Orthorhombic Cs4AgInH8 from first principles

The starting structure is that of Cs2PdH4 (P4_2/mnm), with Pd replaced by equal parts of Ag and In in one ordered arrangement.

Structure relaxed by PBE in the program VASP. Relaxed separately: the machine-learned potential PET-OMAD-S.

Computing times, on virtual CPUs of a shared server
Method | k-points | One run
PBE (VASP) | 6×6×4 | 4.5 min on 2 CPUs
r2SCAN+rVV10 (VASP) | 6×6×4 | 5.4 min on 6 CPUs
PET-OMAD-S | n/a | under 1 s on 1 CPU
One run is the wall time to compute the 14-atom cell from scratch, at fixed geometry with those k-points, plus any analysis of its bands, orbitals and charges, which differs between methods.

A machine-learned potential finds that this structure, once disturbed, distorts and gains at least 90 meV per atom. The density of states is a broadened average over interpolated bands, and can be 20% or more from the value at the Fermi level itself. The orbitals' densities at the program's own Fermi level add up to more than the PBE density of states. Two such values in three are over 10% too low, and some by half.

The crystal is orthorhombic (Cmmm). Its primitive cell in POSCAR format:
Cs4AgInH8
1.0
4.4302 -4.4566 0
4.4302 4.4566 0
0 0 9.7809
H Ag In Cs
8 1 1 4
Direct
0.7902 0.2098 0
0.2098 0.7902 0
0 0 0.1977
0.5 0.5 0.3235
0.6934 0.6934 0.5
0.3066 0.3066 0.5
0.5 0.5 0.6765
0 0 0.8023
0.5 0.5 0.5
0 0 0
0 0.5 0.2408
0.5 0 0.2408
0 0.5 0.7592
0.5 0 0.7592

Formation energy (eV/atom): PBE gives 0.051, PET-OMAD-S gives −0.028
Volume per atom (Å³): PBE gives 27.59, PET-OMAD-S gives 24.44
Bulk modulus (GPa): PET-OMAD-S gives 11
Density of states within 0.4 eV of E_F (states/eV per atom): PBE gives 0.36

It has no band gap in PBE, and the states at the Fermi level are mainly Ag d, In p and H s.

At 0 K, PET-OMAD-S finds it unstable, with imaginary vibration at the zone centre (down to 311i cm⁻¹). In PBE it is unstable against its elements.